Relaxed structures: Ti4Ag3Au5

In Ti4Ag3Au5, every Ti atom was replaced by Zr, Nb or Hf. Each began in the structure of Ti4Ag3Au5, and the atoms and the lattice relaxed within its symmetry.

Ti4Ag3Au5 (I4mm), relaxed in r2SCAN (VASP):
{"group": "I4mm", "cell": {"a": 4.317, "c": 22.237}, "sites": [["Ag", "2a", 0, 0, 0.0442], ["Ag", "2a", 0, 0, 0.544], ["Ag", "2a", 0, 0, 0.8736], ["Au", "2a", 0, 0, 0.3679], ["Au", "4b", 0, 0.5, 0.1325], ["Au", "4b", 0, 0.5, 0.4579], ["Ti", "2a", 0, 0, 0.208], ["Ti", "2a", 0, 0, 0.7092], ["Ti", "4b", 0, 0.5, 0.2901]]}

Ti4Ag3Au5 (I4mm), relaxed in PBEsol (VASP):
{"group": "I4mm", "cell": {"a": 4.267, "c": 21.996}, "sites": [["Ag", "2a", 0, 0, 0.0439], ["Ag", "2a", 0, 0, 0.5438], ["Ag", "2a", 0, 0, 0.8735], ["Au", "2a", 0, 0, 0.3686], ["Au", "4b", 0, 0.5, 0.1319], ["Au", "4b", 0, 0.5, 0.458], ["Ti", "2a", 0, 0, 0.2085], ["Ti", "2a", 0, 0, 0.7095], ["Ti", "4b", 0, 0.5, 0.2902]]}

Zr4Ag3Au5 (I4mm), relaxed in PBEsol (VASP):
{"group": "I4mm", "cell": {"a": 4.915, "c": 18.434}, "sites": [["Ag", "2a", 0, 0, 0.0387], ["Ag", "2a", 0, 0, 0.5372], ["Ag", "2a", 0, 0, 0.8844], ["Au", "2a", 0, 0, 0.3789], ["Au", "4b", 0, 0.5, 0.1212], ["Au", "4b", 0, 0.5, 0.4618], ["Zr", "2a", 0, 0, 0.1995], ["Zr", "2a", 0, 0, 0.6997], ["Zr", "4b", 0, 0.5, 0.3018]]}

Nb4Ag3Au5 (I4mm), unstable to distortion according to a learned potential, relaxed in PBEsol (VASP):
{"group": "I4mm", "cell": {"a": 3.983, "c": 25.693}, "sites": [["Ag", "2a", 0, 0, 0.0418], ["Ag", "2a", 0, 0, 0.5417], ["Ag", "2a", 0, 0, 0.8788], ["Au", "2a", 0, 0, 0.3752], ["Au", "4b", 0, 0.5, 0.1248], ["Au", "4b", 0, 0.5, 0.4601], ["Nb", "2a", 0, 0, 0.2061], ["Nb", "2a", 0, 0, 0.7061], ["Nb", "4b", 0, 0.5, 0.2942]]}

Hf4Ag3Au5 (I4mm), relaxed in PBEsol (VASP):
{"group": "I4mm", "cell": {"a": 4.868, "c": 18.38}, "sites": [["Ag", "2a", 0, 0, 0.0392], ["Ag", "2a", 0, 0, 0.538], ["Ag", "2a", 0, 0, 0.883], ["Au", "2a", 0, 0, 0.3779], ["Au", "4b", 0, 0.5, 0.1223], ["Au", "4b", 0, 0.5, 0.4611], ["Hf", "2a", 0, 0, 0.2006], ["Hf", "2a", 0, 0, 0.7009], ["Hf", "4b", 0, 0.5, 0.3008]]}

Hf4Ag3Au5 (I4mm), held on the lattice of Ti4Ag3Au5, relaxed in r2SCAN (VASP):
{"group": "I4mm", "cell": {"a": 4.317, "c": 22.234}, "sites": [["Ag", "2a", 0, 0, 0.0405], ["Ag", "2a", 0, 0, 0.5404], ["Ag", "2a", 0, 0, 0.883], ["Au", "2a", 0, 0, 0.3784], ["Au", "4b", 0, 0.5, 0.1215], ["Au", "4b", 0, 0.5, 0.4615], ["Hf", "2a", 0, 0, 0.2027], ["Hf", "2a", 0, 0, 0.704], ["Hf", "4b", 0, 0.5, 0.2965]]}

Hf4Ag3Au5 (I4mm), held on the lattice of Ti4Ag3Au5, relaxed in PBEsol (VASP):
{"group": "I4mm", "cell": {"a": 4.267, "c": 21.997}, "sites": [["Ag", "2a", 0, 0, 0.0402], ["Ag", "2a", 0, 0, 0.5402], ["Ag", "2a", 0, 0, 0.8833], ["Au", "2a", 0, 0, 0.3793], ["Au", "4b", 0, 0.5, 0.1206], ["Au", "4b", 0, 0.5, 0.4617], ["Hf", "2a", 0, 0, 0.2028], ["Hf", "2a", 0, 0, 0.7041], ["Hf", "4b", 0, 0.5, 0.2967]]}
